Relaxed structures: WMoS4

Hydrostatic pressure was applied to WMoS4. The atoms and the lattice relaxed at each pressure.

WMoS4 (P-6m2), at 3 GPa, relaxed in PBE+D3(BJ) (VASP):
{"group": "P-6m2", "cell": {"a": 3.126, "c": 11.735}, "sites": [["Mo", "1b", 0, 0, 0.5], ["S", "2g", 0, 0, 0.1345], ["S", "2i", "2/3", "1/3", 0.3666], ["W", "1e", "2/3", "1/3", 0]]}

WMoS4 (P-6m2), at 6 GPa, relaxed in PBE+D3(BJ) (VASP):
{"group": "P-6m2", "cell": {"a": 3.104, "c": 11.512}, "sites": [["Mo", "1b", 0, 0, 0.5], ["S", "2g", 0, 0, 0.1373], ["S", "2i", "2/3", "1/3", 0.3639], ["W", "1e", "2/3", "1/3", 0]]}
